Relaxed structures: HfTiN2

Hydrostatic pressure was applied to HfTiN2. The atoms and the lattice relaxed at each pressure.

HfTiN2 (P4/mmm), at 2 GPa, relaxed in PBEsol (VASP):
{"group": "P4/mmm", "cell": {"a": 3.088, "c": 4.353}, "sites": [["Hf", "1d", 0.5, 0.5, 0.5], ["N", "1b", 0, 0, 0.5], ["N", "1c", 0.5, 0.5, 0], ["Ti", "1a", 0, 0, 0]]}

HfTiN2 (P4/mmm), at 4 GPa, relaxed in PBEsol (VASP):
{"group": "P4/mmm", "cell": {"a": 3.081, "c": 4.343}, "sites": [["Hf", "1d", 0.5, 0.5, 0.5], ["N", "1b", 0, 0, 0.5], ["N", "1c", 0.5, 0.5, 0], ["Ti", "1a", 0, 0, 0]]}

HfTiN2 (P4/mmm), at 6 GPa, relaxed in PBEsol (VASP):
{"group": "P4/mmm", "cell": {"a": 3.074, "c": 4.334}, "sites": [["Hf", "1d", 0.5, 0.5, 0.5], ["N", "1b", 0, 0, 0.5], ["N", "1c", 0.5, 0.5, 0], ["Ti", "1a", 0, 0, 0]]}
